Relaxed structures: CuTa2O6

In CuTa2O6, one Ta atom in 8 was replaced by Ti or Nb. All runs used one cell of 36 atoms, in which the atoms and the lattice relaxed.

Ti substituting for Ta in CuTa2O6 (Imm2), 1 in 8, spin-polarized, relaxed in HSE06:
36
Lattice="-5.5844 0.0135 -5.2075 -5.5844 -0.0135 5.2075 0 7.491 -5.2268" pbc="T T T"
O -5.566 7.496 -8.137
Ta -5.566 5.701 -7.451
O -5.551 3.797 -6.793
O -6.81 6.141 -5.915
O -4.298 6.106 -5.908
Cu -5.623 0.045 -5.19
Ta -8.377 5.586 -4.942
Ta -2.792 5.532 -4.84
O -8.377 7.458 -4.18
O -2.792 7.461 -4.179
O -9.598 5.054 -3.315
O -7.155 5.054 -3.315
O -4.07 5.144 -3.271
O -1.514 5.144 -3.271
O -7.163 2.376 -3.249
O -4.057 2.359 -3.226
Cu -8.377 3.694 -2.967
O -5.602 7.482 -2.929
Cu -2.792 3.748 -2.567
Ta -5.602 5.687 -2.244
Ta -5.567 2.016 -2.072
O -5.618 3.784 -1.586
O -6.871 6.092 -0.7
O -4.359 6.127 -0.708
O -9.91 1.392 -0.628
O -6.843 1.392 -0.628
O -4.322 1.405 -0.634
O -1.262 1.405 -0.634
O -2.792 3.834 -0.399
O -8.377 3.72 -0.185
Cu -5.546 0.031 0.017
Ti -2.792 1.591 0.473
Ta -8.377 1.737 0.509
O -7.112 2.345 1.982
O -4.006 2.362 1.959
Ta -5.602 2.002 3.135

Ti substituting for Ta in CuTa2O6 (Imm2), 1 in 8, spin-polarized, relaxed in PBEsol:
36
Lattice="-5.6413 0.0085 -5.174 -5.6413 -0.0085 5.174 0 7.3878 -5.1863" pbc="T T T"
Ta -5.622 5.563 -7.34
O -5.609 3.725 -6.769
O -6.881 6.042 -5.837
O -4.359 6.032 -5.835
Cu -5.67 0.042 -5.153
Ta -8.462 5.503 -4.85
Ta -2.821 5.493 -4.755
O -8.462 7.372 -4.17
O -9.693 5.013 -3.256
O -7.231 5.013 -3.256
O -7.231 2.327 -3.224
O -4.089 2.341 -3.209
O -4.096 5.083 -3.228
O -1.545 5.083 -3.228
O -5.625 0.014 -2.958
Cu -8.462 3.647 -2.85
Cu -2.821 3.703 -2.533
Ta -5.66 5.555 -2.166
Ta -5.635 1.887 -2.112
O -5.674 3.717 -1.595
O -6.924 6.024 -0.661
O -4.402 6.034 -0.663
O -10.021 1.379 -0.625
O -6.903 1.379 -0.625
O -4.377 1.39 -0.637
O -1.265 1.39 -0.637
O -2.821 3.733 -0.407
O -8.462 3.685 -0.299
Cu -5.612 0.034 0.021
Ti -2.821 1.667 0.436
Ta -8.462 1.782 0.487
O -2.821 -0.001 1.007
O -7.194 2.333 1.965
O -4.052 2.319 1.95
O -5.657 0.005 2.216
Ta -5.647 1.878 3.062

Ti substituting for Ta in CuTa2O6 (Imm2), 1 in 8, spin-polarized, relaxed in r2SCAN:
36
Lattice="-5.6129 0.0122 -5.1893 -5.6129 -0.0122 5.1893 0 7.455 -5.2067" pbc="T T T"
Ta -5.597 5.657 -7.411
O -5.581 3.777 -6.759
O -6.849 6.109 -5.885
O -4.324 6.088 -5.882
Cu -5.649 0.043 -5.161
Ta -8.419 5.551 -4.912
Ta -2.806 5.515 -4.818
O -8.419 7.424 -4.156
O -2.806 7.428 -4.156
O -9.65 5.039 -3.292
O -7.189 5.039 -3.292
O -4.088 5.115 -3.261
O -1.525 5.115 -3.261
O -7.193 2.362 -3.231
O -4.075 2.36 -3.219
O -5.599 0.015 -2.931
Cu -8.419 3.68 -2.905
Cu -2.806 3.733 -2.553
Ta -5.628 5.645 -2.222
Ta -5.597 1.979 -2.081
O -5.645 3.765 -1.57
O -6.902 6.076 -0.693
O -4.377 6.097 -0.696
O -9.964 1.379 -0.626
O -6.875 1.379 -0.626
O -4.347 1.393 -0.633
O -1.266 1.393 -0.633
O -2.806 3.79 -0.404
O -8.419 3.705 -0.252
Cu -5.577 0.031 0.028
Ti -2.806 1.614 0.465
Ta -8.419 1.743 0.499
O -7.151 2.348 1.97
O -4.033 2.35 1.958
O -5.627 0.003 2.259
Ta -5.628 1.966 3.108

Nb substituting for Ta in CuTa2O6 (Imm2), 1 in 8, spin-polarized, relaxed in HSE06:
36
Lattice="-5.6117 0.0014 -5.1864 -5.6117 -0.0014 5.1864 0 7.5022 -5.1885" pbc="T T T"
Ta -5.61 5.7 -7.424
O -5.609 3.791 -6.763
O -6.876 6.122 -5.866
O -4.336 6.117 -5.86
Ta -8.418 5.547 -4.842
Ta -2.806 5.522 -4.838
O -8.418 7.469 -4.162
O -2.806 7.477 -4.16
O -9.687 5.141 -3.277
O -7.148 5.141 -3.277
O -4.074 5.144 -3.273
O -1.538 5.144 -3.273
O -7.155 2.356 -3.232
O -4.067 2.359 -3.224
O -5.611 0.005 -2.886
Cu -8.418 3.746 -2.637
Cu -2.806 3.752 -2.579
Ta -5.613 5.699 -2.238
Ta -5.621 2.028 -2.107
O -5.615 3.789 -1.576
O -6.887 6.116 -0.674
O -4.348 6.121 -0.679
O -9.964 1.4 -0.63
O -6.871 1.4 -0.63
O -4.348 1.394 -0.634
O -1.264 1.394 -0.634
O -8.418 3.744 -0.304
O -2.806 3.772 -0.332
Cu -5.613 0 -0.007
Ta -8.418 1.717 0.502
Nb -2.806 1.686 0.482
O -7.156 2.358 1.962
O -4.069 2.355 1.954
O -5.612 0.003 2.301
Ta -5.602 2.026 3.08
Cu -5.61 -0.001 5.18

Nb substituting for Ta in CuTa2O6 (Imm2), 1 in 8, spin-polarized, relaxed in PBEsol:
36
Lattice="-5.6669 -0.0003 -5.158 -5.6669 0.0003 5.158 0 7.3991 -5.1575" pbc="T T T"
Ta -5.667 5.573 -7.323
O -5.669 3.721 -6.743
O -6.937 6.031 -5.806
O -4.39 6.033 -5.806
Cu -5.665 0.002 -5.141
Ta -8.5 5.495 -4.758
Ta -2.833 5.487 -4.762
O -8.5 7.379 -4.159
O -2.833 7.389 -4.163
O -7.232 2.331 -3.209
O -4.101 2.331 -3.21
O -9.773 5.077 -3.232
O -7.227 5.077 -3.232
O -4.105 5.082 -3.234
O -1.562 5.082 -3.234
O -5.667 0.014 -2.944
Cu -8.5 3.698 -2.584
Cu -2.833 3.706 -2.556
Ta -5.667 5.574 -2.165
Ta -5.673 1.903 -2.127
O -5.665 3.721 -1.585
O -10.066 1.379 -0.633
O -6.935 1.379 -0.633
O -4.404 1.376 -0.63
O -1.263 1.376 -0.63
O -6.944 6.033 -0.648
O -4.396 6.031 -0.648
O -8.5 3.691 -0.372
O -2.833 3.703 -0.387
Cu -5.669 0.002 0.017
Ta -8.5 1.771 0.472
Nb -2.833 1.757 0.456
O -7.233 2.332 1.948
O -4.101 2.331 1.949
O -5.667 0.014 2.214
Ta -5.661 1.904 3.031

Nb substituting for Ta in CuTa2O6 (Imm2), 1 in 8, spin-polarized, relaxed in r2SCAN:
36
Lattice="-5.6379 0.0002 -5.1666 -5.6379 -0.0002 5.1666 0 7.4739 -5.1669" pbc="T T T"
Cu -5.635 7.472 -10.324
Ta -5.638 5.677 -7.385
O -5.639 3.776 -6.72
O -6.909 6.103 -5.838
O -4.358 6.1 -5.835
Cu -5.641 7.472 -5.158
Ta -8.457 5.521 -4.811
Ta -2.819 5.503 -4.813
O -8.457 7.438 -4.131
O -2.819 7.443 -4.129
O -9.732 5.117 -3.258
O -7.181 5.117 -3.258
O -4.093 5.119 -3.258
O -1.545 5.119 -3.258
O -7.189 2.36 -3.215
O -4.086 2.359 -3.214
O -5.639 0.011 -2.917
Cu -8.457 3.736 -2.601
Cu -2.819 3.742 -2.565
Ta -5.638 5.677 -2.219
Ta -5.645 2.008 -2.101
O -5.637 3.776 -1.553
O -6.918 6.099 -0.668
O -4.366 6.103 -0.671
O -10.009 1.385 -0.631
O -6.904 1.385 -0.631
O -4.374 1.378 -0.631
O -1.263 1.378 -0.631
O -2.819 3.75 -0.365
O -8.457 3.725 -0.344
Ta -8.457 1.719 0.496
Nb -2.819 1.697 0.48
O -7.19 2.359 1.953
O -4.087 2.36 1.952
O -5.637 0.011 2.25
Ta -5.631 2.008 3.065
